Relaxed structures: Cd2Hg3ZnTe6

The Zn and Cd atoms of Cd2Hg3ZnTe6 were arranged in different patterns on the sites that they share. All patterns used one cell of 24 atoms with 6 of these sites, and the atoms and the lattice relaxed.

Cd2Hg3ZnTe6 (P3m1), P3m1 order with 20% unlike pairs, relaxed in r2SCAN (VASP):
{"group": "P3m1", "cell": {"a": 4.595, "c": 22.511}, "sites": [["Cd", "1b", "1/3", "2/3", 0.16], ["Cd", "1c", "2/3", "1/3", 0.3299], ["Hg", "1a", 0, 0, 0.4994], ["Hg", "1b", "1/3", "2/3", 0.6694], ["Hg", "1c", "2/3", "1/3", 0.8393], ["Te", "1a", 0, 0, 0.3732], ["Te", "1a", 0, 0, 0.8832], ["Te", "1b", "1/3", "2/3", 0.0338], ["Te", "1b", "1/3", "2/3", 0.5436], ["Te", "1c", "2/3", "1/3", 0.2039], ["Te", "1c", "2/3", "1/3", 0.7136], ["Zn", "1a", 0, 0, 0.0007]]}

Cd2Hg3ZnTe6 (P3m1), P3m1 order with 20% unlike pairs, relaxed in PBEsol (VASP):
{"group": "P3m1", "cell": {"a": 4.556, "c": 22.295}, "sites": [["Cd", "1b", "1/3", "2/3", 0.3296], ["Cd", "1c", "2/3", "1/3", 0.16], ["Hg", "1a", 0, 0, 0.4992], ["Hg", "1b", "1/3", "2/3", 0.8396], ["Hg", "1c", "2/3", "1/3", 0.6695], ["Te", "1a", 0, 0, 0.373], ["Te", "1a", 0, 0, 0.8832], ["Te", "1b", "1/3", "2/3", 0.2037], ["Te", "1b", "1/3", "2/3", 0.7137], ["Te", "1c", "2/3", "1/3", 0.0338], ["Te", "1c", "2/3", "1/3", 0.5435], ["Zn", "1a", 0, 0, 0.0012]]}

Cd2Hg3ZnTe6 (P3m1), P3m1 order with 40% unlike pairs, relaxed in r2SCAN (VASP):
{"group": "P3m1", "cell": {"a": 4.594, "c": 22.52}, "sites": [["Cd", "1a", 0, 0, 0.0061], ["Cd", "1b", "1/3", "2/3", 0.3267], ["Hg", "1a", 0, 0, 0.4961], ["Hg", "1b", "1/3", "2/3", 0.836], ["Hg", "1c", "2/3", "1/3", 0.6661], ["Te", "1a", 0, 0, 0.3701], ["Te", "1a", 0, 0, 0.8805], ["Te", "1b", "1/3", "2/3", 0.2006], ["Te", "1b", "1/3", "2/3", 0.7103], ["Te", "1c", "2/3", "1/3", 0.0497], ["Te", "1c", "2/3", "1/3", 0.5403], ["Zn", "1c", "2/3", "1/3", 0.1674]]}

Cd2Hg3ZnTe6 (P3m1), P3m1 order with 40% unlike pairs, relaxed in PBEsol (VASP):
{"group": "P3m1", "cell": {"a": 4.555, "c": 22.314}, "sites": [["Cd", "1a", 0, 0, 0.0061], ["Cd", "1b", "1/3", "2/3", 0.3265], ["Hg", "1a", 0, 0, 0.4961], ["Hg", "1b", "1/3", "2/3", 0.8363], ["Hg", "1c", "2/3", "1/3", 0.6663], ["Te", "1a", 0, 0, 0.3701], ["Te", "1a", 0, 0, 0.8804], ["Te", "1b", "1/3", "2/3", 0.2003], ["Te", "1b", "1/3", "2/3", 0.7106], ["Te", "1c", "2/3", "1/3", 0.0493], ["Te", "1c", "2/3", "1/3", 0.5405], ["Zn", "1c", "2/3", "1/3", 0.1674]]}

Cd2Hg3ZnTe6 (P3m1), P3m1 order with 30% unlike pairs, relaxed in r2SCAN (VASP):
{"group": "P3m1", "cell": {"a": 4.595, "c": 45.03}, "sites": [["Cd", "1a", 0, 0, 0.9962], ["Cd", "1b", "1/3", "2/3", 0.3359], ["Cd", "1b", "1/3", "2/3", 0.8359], ["Cd", "1c", "2/3", "1/3", 0.4208], ["Hg", "1a", 0, 0, 0.2512], ["Hg", "1a", 0, 0, 0.751], ["Hg", "1b", "1/3", "2/3", 0.0812], ["Hg", "1b", "1/3", "2/3", 0.581], ["Hg", "1c", "2/3", "1/3", 0.1661], ["Hg", "1c", "2/3", "1/3", 0.666], ["Te", "1a", 0, 0, 0.0591], ["Te", "1a", 0, 0, 0.3142], ["Te", "1a", 0, 0, 0.5591], ["Te", "1a", 0, 0, 0.8141], ["Te", "1b", "1/3", "2/3", 0.1441], ["Te", "1b", "1/3", "2/3", 0.3988], ["Te", "1b", "1/3", "2/3", 0.6439], ["Te", "1b", "1/3", "2/3", 0.899], ["Te", "1c", "2/3", "1/3", 0.2291], ["Te", "1c", "2/3", "1/3", 0.4838], ["Te", "1c", "2/3", "1/3", 0.7289], ["Te", "1c", "2/3", "1/3", 0.9746], ["Zn", "1a", 0, 0, 0.5003], ["Zn", "1c", "2/3", "1/3", 0.9157]]}

Cd2Hg3ZnTe6 (P3m1), P3m1 order with 30% unlike pairs, relaxed in PBEsol (VASP):
{"group": "P3m1", "cell": {"a": 4.556, "c": 44.61}, "sites": [["Cd", "1a", 0, 0, 0.9962], ["Cd", "1b", "1/3", "2/3", 0.336], ["Cd", "1b", "1/3", "2/3", 0.8359], ["Cd", "1c", "2/3", "1/3", 0.4208], ["Hg", "1a", 0, 0, 0.2513], ["Hg", "1a", 0, 0, 0.7511], ["Hg", "1b", "1/3", "2/3", 0.0811], ["Hg", "1b", "1/3", "2/3", 0.581], ["Hg", "1c", "2/3", "1/3", 0.1661], ["Hg", "1c", "2/3", "1/3", 0.666], ["Te", "1a", 0, 0, 0.0591], ["Te", "1a", 0, 0, 0.3143], ["Te", "1a", 0, 0, 0.5591], ["Te", "1a", 0, 0, 0.8142], ["Te", "1b", "1/3", "2/3", 0.144], ["Te", "1b", "1/3", "2/3", 0.3989], ["Te", "1b", "1/3", "2/3", 0.6439], ["Te", "1b", "1/3", "2/3", 0.899], ["Te", "1c", "2/3", "1/3", 0.2291], ["Te", "1c", "2/3", "1/3", 0.4839], ["Te", "1c", "2/3", "1/3", 0.7289], ["Te", "1c", "2/3", "1/3", 0.9745], ["Zn", "1a", 0, 0, 0.5001], ["Zn", "1c", "2/3", "1/3", 0.9155]]}

Cd2Hg3ZnTe6 (P3m1), P3m1 order with 10% unlike pairs, relaxed in r2SCAN (VASP):
{"group": "P3m1", "cell": {"a": 4.594, "c": 45.045}, "sites": [["Cd", "1a", 0, 0, 0.0007], ["Cd", "1b", "1/3", "2/3", 0.3405], ["Cd", "1b", "1/3", "2/3", 0.8313], ["Cd", "1c", "2/3", "1/3", 0.9161], ["Hg", "1a", 0, 0, 0.2557], ["Hg", "1a", 0, 0, 0.7465], ["Hg", "1b", "1/3", "2/3", 0.0858], ["Hg", "1b", "1/3", "2/3", 0.5766], ["Hg", "1c", "2/3", "1/3", 0.1707], ["Hg", "1c", "2/3", "1/3", 0.6615], ["Te", "1a", 0, 0, 0.0636], ["Te", "1a", 0, 0, 0.3187], ["Te", "1a", 0, 0, 0.5546], ["Te", "1a", 0, 0, 0.8096], ["Te", "1b", "1/3", "2/3", 0.1486], ["Te", "1b", "1/3", "2/3", 0.4036], ["Te", "1b", "1/3", "2/3", 0.6394], ["Te", "1b", "1/3", "2/3", 0.8942], ["Te", "1c", "2/3", "1/3", 0.2336], ["Te", "1c", "2/3", "1/3", 0.4793], ["Te", "1c", "2/3", "1/3", 0.7244], ["Te", "1c", "2/3", "1/3", 0.9789], ["Zn", "1a", 0, 0, 0.4959], ["Zn", "1c", "2/3", "1/3", 0.4203]]}

Cd2Hg3ZnTe6 (P3m1), P3m1 order with 10% unlike pairs, relaxed in PBEsol (VASP):
{"group": "P3m1", "cell": {"a": 4.555, "c": 44.622}, "sites": [["Cd", "1a", 0, 0, 0.0006], ["Cd", "1b", "1/3", "2/3", 0.3406], ["Cd", "1b", "1/3", "2/3", 0.8313], ["Cd", "1c", "2/3", "1/3", 0.916], ["Hg", "1a", 0, 0, 0.2557], ["Hg", "1a", 0, 0, 0.7466], ["Hg", "1b", "1/3", "2/3", 0.0855], ["Hg", "1b", "1/3", "2/3", 0.5766], ["Hg", "1c", "2/3", "1/3", 0.1706], ["Hg", "1c", "2/3", "1/3", 0.6615], ["Te", "1a", 0, 0, 0.0635], ["Te", "1a", 0, 0, 0.3187], ["Te", "1a", 0, 0, 0.5547], ["Te", "1a", 0, 0, 0.8097], ["Te", "1b", "1/3", "2/3", 0.1484], ["Te", "1b", "1/3", "2/3", 0.4036], ["Te", "1b", "1/3", "2/3", 0.6395], ["Te", "1b", "1/3", "2/3", 0.8943], ["Te", "1c", "2/3", "1/3", 0.2335], ["Te", "1c", "2/3", "1/3", 0.4794], ["Te", "1c", "2/3", "1/3", 0.7245], ["Te", "1c", "2/3", "1/3", 0.9789], ["Zn", "1a", 0, 0, 0.4958], ["Zn", "1c", "2/3", "1/3", 0.4203]]}
